Relaxed structures: In4SbBi3

Shear strain was applied to In4SbBi3 between [100] and [001]. The strain is the decrease of the right angle between them, in hundredths of a radian. Indices refer to the conventional cell of the ordered crystal (Pmma). On the tetragonal axes of the simpler crystal in which Sb and Bi aren't told apart, [001] is of the type <001> and [100] is of the type <110>. Only the atoms relaxed in the strained cells.

In4SbBi3 (Pmma), relaxed in PBE (VASP):
{"group": "Pmma", "cell": {"a": 7.068, "b": 7.061, "c": 9.831}, "sites": [["Bi", "2e", 0.25, 0, 0.4473], ["Bi", "2e", 0.25, 0, 0.9486], ["Bi", "2f", 0.25, 0.5, 0.5534], ["In", "8l", 0.0006, 0.2524, 0.2459], ["Sb", "2f", 0.25, 0.5, 0.0611]]}

In4SbBi3 (Pmma), relaxed in WC (SIESTA):
{"group": "Pmma", "cell": {"a": 6.982, "b": 7.058, "c": 9.565}, "sites": [["Bi", "2e", 0.25, 0, 0.5524], ["Bi", "2f", 0.25, 0.5, 0.448], ["Bi", "2f", 0.25, 0.5, 0.9498], ["In", "8l", 0.0006, 0.2468, 0.2458], ["Sb", "2e", 0.25, 0, 0.0583]]}

In4SbBi3 (Pmma), +2.25% shear strain between [100] and [001], relaxed in PBE (VASP):
{"group": "P2/m", "cell": {"a": 7.065, "b": 7.064, "c": 9.84, "beta": 91.29}, "sites": [["Bi", "2m", 0.252, 0, 0.9458], ["Bi", "2n", 0.2468, 0.5, 0.0535], ["Bi", "2n", 0.2475, 0.5, 0.5525], ["In", "4o", 0.0009, 0.2496, 0.2544], ["In", "4o", 0.4997, 0.2453, 0.2536], ["Sb", "2m", 0.2543, 0, 0.4377]]}

In4SbBi3 (Pmma), +2.25% shear strain between [100] and [001], relaxed in WC (SIESTA):
{"group": "P2/m", "cell": {"a": 6.981, "b": 7.058, "c": 9.566, "beta": 91.29}, "sites": [["Bi", "2m", 0.2492, 0, 0.5526], ["Bi", "2n", 0.2518, 0.5, 0.9499], ["Bi", "2n", 0.2537, 0.5, 0.4471], ["In", "4o", 0.0001, 0.2436, 0.2464], ["In", "4o", 0.4991, 0.2496, 0.2452], ["Sb", "2m", 0.2471, 0, 0.0585]]}

In4SbBi3 (Pmma), +4.5% shear strain between [100] and [001], relaxed in PBE (VASP):
{"group": "P2/m", "cell": {"a": 7.066, "b": 7.064, "c": 9.842, "beta": 92.58}, "sites": [["Bi", "2m", 0.2538, 0, 0.9443], ["Bi", "2n", 0.244, 0.5, 0.0551], ["Bi", "2n", 0.2457, 0.5, 0.5534], ["In", "4o", 0.0011, 0.2515, 0.2546], ["In", "4o", 0.4998, 0.243, 0.2535], ["Sb", "2m", 0.2569, 0, 0.4369]]}

In4SbBi3 (Pmma), +4.5% shear strain between [100] and [001], relaxed in WC (SIESTA):
{"group": "P2/m", "cell": {"a": 6.983, "b": 7.058, "c": 9.568, "beta": 92.58}, "sites": [["Bi", "2m", 0.2476, 0, 0.5525], ["Bi", "2n", 0.2527, 0.5, 0.9496], ["Bi", "2n", 0.2552, 0.5, 0.4465], ["In", "4o", 0.0005, 0.2409, 0.7533], ["In", "4o", 0.4988, 0.2533, 0.2448], ["Sb", "2m", 0.2441, 0, 0.0588]]}

In4SbBi3 (Pmma), +6.75% shear strain between [100] and [001], relaxed in PBE (VASP):
{"group": "P2/m", "cell": {"a": 7.069, "b": 7.064, "c": 9.845, "beta": 93.87}, "sites": [["Bi", "2m", 0.2587, 0, 0.9456], ["Bi", "2n", 0.2389, 0.5, 0.055], ["Bi", "2n", 0.2414, 0.5, 0.5555], ["In", "4o", 0.0027, 0.2532, 0.2553], ["In", "4o", 0.498, 0.2431, 0.7485], ["Sb", "2m", 0.2676, 0, 0.4338]]}

In4SbBi3 (Pmma), +6.75% shear strain between [100] and [001], relaxed in WC (SIESTA):
{"group": "P2/m", "cell": {"a": 6.985, "b": 7.058, "c": 9.571, "beta": 93.87}, "sites": [["Bi", "2m", 0.2459, 0, 0.5533], ["Bi", "2n", 0.2538, 0.5, 0.9479], ["Bi", "2n", 0.2562, 0.5, 0.4462], ["In", "4o", 0.0009, 0.239, 0.7527], ["In", "4o", 0.4982, 0.2563, 0.2445], ["Sb", "2m", 0.2402, 0, 0.0608]]}
